Crystal record: Sc2InS (R-3m)

The starting structure is a calculated one from the Alexandria database (agm005647739).

r2SCAN: meta-GGA DFT (our DFT code), gave the structure
HSE06: hybrid DFT (our DFT code), at the r2SCAN geometry
PBEsol: plane-wave DFT (our DFT code), relaxed for itself
MACE-MPA-0: machine-learned potential, relaxed for itself

Computing times, on virtual CPUs of a shared AMD EPYC server
Method | k-points | One run
r2SCAN (our DFT code) | 13×13×13 | 64 s on 1 CPU
r2SCAN (VASP) | 13×13×13 | not given
PBEsol (our DFT code) | 13×13×13 | 52 s on 1 CPU
MVS (VASP) | 13×13×13 | not given
r2SCAN+D3(BJ) (our DFT code) | 13×13×13 | 37 s on 1 CPU
HSE06 (our DFT code) | 12×12×12 | 2.5 min on 12 CPUs
HISS (our DFT code) | 12×12×12 | 2.8 min on 12 CPUs
MACE-MPA-0 | n/a | under 1 s on 1 CPU
One run is the wall time to compute the 4-atom cell from scratch, at fixed geometry with those k-points, plus any analysis of its bands, orbitals and charges, which differs between methods.

The formation energy's elemental references include the S8 molecule. The Fermi velocity is from interpolated bands, which at times puts it 10 to 20% too low. HSE06 tends to make a metal's bands too wide and its moments too large, so a GGA is often nearer to measurement. The density of states is a broadened average over interpolated bands, and can be 20% or more from the value at the Fermi level itself.

Property | r2SCAN | HSE06 | PBEsol | MACE-MPA-0
Formation energy (eV/atom) | −1.345 | n/a | −1.265 | −1.171
Volume per atom (Å³) | 20.88 | n/a | 20.21 | 21.08
Bulk modulus (GPa) | n/a | n/a | 82 | 76
Density of states at E_F (states/eV per atom) | 0.47 | 0.39 | 0.48 | n/a
Shear modulus (GPa) | n/a | n/a | 47 | 42
Debye temperature from elasticity (K) | n/a | n/a | 376 | 362
Highest phonon at Γ (cm⁻¹) | n/a | n/a | 369 | 307
Mean Fermi velocity (10⁵ m/s) | 4.5 | 5.4 | 4.3 | n/a

It has no band gap in r2SCAN, and the states at the Fermi level are mainly Sc d. It has none in HSE06 or HISS either.

At 0 K, PBEsol finds no imaginary vibration at the zone centre.

The crystal is trigonal, R-3m (No. 166, hexagonal axes), with a = 3.573 Å, c = 22.665 Å. Its sites are S 3b (0, 0, 1/2); Sc 6c (0, 0, 0.2326); In 3a (0, 0, 0).